Relaxed structures: Ba6Sr5CaMg4

Biaxial strain was applied to Ba6Sr5CaMg4 in the (010) plane. Positive strain is tensile. Indices refer to the conventional cell of the ordered crystal (C2/m). The atoms and the rest of the lattice relaxed, so that the only stress is the imposed one.

Ba6Sr5CaMg4 (C2/m), -1% biaxial strain in the (010) plane, relaxed in r2SCAN (VASP):
{"group": "C2/m", "cell": {"a": 8.411, "b": 22.158, "c": 8.411, "beta": 90.13}, "sites": [["Ba", "2a", 0, 0, 0], ["Ba", "2d", 0, 0.5, 0.5], ["Ba", "8j", 0.2482, 0.1498, 0.2514], ["Ca", "2c", 0, 0, 0.5], ["Mg", "4g", 0, 0.2486, 0], ["Mg", "4h", 0, 0.2527, 0.5], ["Sr", "2b", 0, 0.5, 0], ["Sr", "8j", 0.2485, 0.1541, 0.7486]]}

Ba6Sr5CaMg4 (C2/m), -1% biaxial strain in the (010) plane, relaxed in PBEsol (VASP):
{"group": "C2/m", "cell": {"a": 8.23, "b": 21.455, "c": 8.226, "beta": 90.07}, "sites": [["Ba", "2a", 0, 0, 0], ["Ba", "2d", 0, 0.5, 0.5], ["Ba", "8j", 0.2483, 0.1478, 0.2511], ["Ca", "2c", 0, 0, 0.5], ["Mg", "4g", 0, 0.249, 0], ["Mg", "4h", 0, 0.2522, 0.5], ["Sr", "2b", 0, 0.5, 0], ["Sr", "8j", 0.2486, 0.151, 0.7486]]}

Ba6Sr5CaMg4 (C2/m), +1% biaxial strain in the (010) plane, relaxed in r2SCAN (VASP):
{"group": "C2/m", "cell": {"a": 8.581, "b": 21.737, "c": 8.581, "beta": 90.13}, "sites": [["Ba", "2a", 0, 0, 0], ["Ba", "2d", 0, 0.5, 0.5], ["Ba", "8j", 0.2479, 0.15, 0.2516], ["Ca", "2c", 0, 0, 0.5], ["Mg", "4g", 0, 0.2486, 0], ["Mg", "4h", 0, 0.2531, 0.5], ["Sr", "2b", 0, 0.5, 0], ["Sr", "8j", 0.2482, 0.1543, 0.7483]]}

Ba6Sr5CaMg4 (C2/m), +1% biaxial strain in the (010) plane, relaxed in PBEsol (VASP):
{"group": "C2/m", "cell": {"a": 8.396, "b": 20.981, "c": 8.392, "beta": 90.07}, "sites": [["Ba", "2a", 0, 0, 0], ["Ba", "2d", 0, 0.5, 0.5], ["Ba", "8j", 0.248, 0.148, 0.2514], ["Ca", "2c", 0, 0, 0.5], ["Mg", "4g", 0, 0.2489, 0], ["Mg", "4h", 0, 0.2526, 0.5], ["Sr", "2b", 0, 0.5, 0], ["Sr", "8j", 0.2483, 0.1515, 0.7483]]}

Ba6Sr5CaMg4 (C2/m), +2% biaxial strain in the (010) plane, relaxed in r2SCAN (VASP):
{"group": "C2/m", "cell": {"a": 8.666, "b": 21.483, "c": 8.666, "beta": 90.13}, "sites": [["Ba", "2a", 0, 0, 0], ["Ba", "2d", 0, 0.5, 0.5], ["Ba", "8j", 0.2477, 0.15, 0.2518], ["Ca", "2c", 0, 0, 0.5], ["Mg", "4g", 0, 0.2486, 0], ["Mg", "4h", 0, 0.2533, 0.5], ["Sr", "2b", 0, 0.5, 0], ["Sr", "8j", 0.248, 0.1544, 0.748]]}

Ba6Sr5CaMg4 (C2/m), +2% biaxial strain in the (010) plane, relaxed in PBEsol (VASP):
{"group": "C2/m", "cell": {"a": 8.479, "b": 20.683, "c": 8.475, "beta": 90.07}, "sites": [["Ba", "2a", 0, 0, 0], ["Ba", "2d", 0, 0.5, 0.5], ["Ba", "8j", 0.2478, 0.1481, 0.2516], ["Ca", "2c", 0, 0, 0.5], ["Mg", "4g", 0, 0.2489, 0], ["Mg", "4h", 0, 0.2527, 0.5], ["Sr", "2b", 0, 0.5, 0], ["Sr", "8j", 0.2481, 0.1517, 0.7481]]}

Ba6Sr5CaMg4 (C2/m), +2% biaxial strain in the (010) plane, other dimensions held, relaxed in r2SCAN (VASP):
{"group": "C2/m", "cell": {"a": 8.666, "b": 21.959, "c": 8.666, "beta": 90.13}, "sites": [["Ba", "2a", 0, 0, 0], ["Ba", "2d", 0, 0.5, 0.5], ["Ba", "8j", 0.2478, 0.1506, 0.2517], ["Ca", "2c", 0, 0, 0.5], ["Mg", "4g", 0, 0.2485, 0], ["Mg", "4h", 0, 0.2531, 0.5], ["Sr", "2b", 0, 0.5, 0], ["Sr", "8j", 0.2484, 0.1548, 0.7484]]}

Ba6Sr5CaMg4 (C2/m), +2% biaxial strain in the (010) plane, other dimensions held, relaxed in PBEsol (VASP):
{"group": "C2/m", "cell": {"a": 8.479, "b": 21.232, "c": 8.475, "beta": 90.07}, "sites": [["Ba", "2a", 0, 0, 0], ["Ba", "2d", 0, 0.5, 0.5], ["Ba", "8j", 0.2481, 0.1488, 0.2515], ["Ca", "2c", 0, 0, 0.5], ["Mg", "4g", 0, 0.2488, 0], ["Mg", "4h", 0, 0.2526, 0.5], ["Sr", "2b", 0, 0.5, 0], ["Sr", "8j", 0.2484, 0.1522, 0.7484]]}
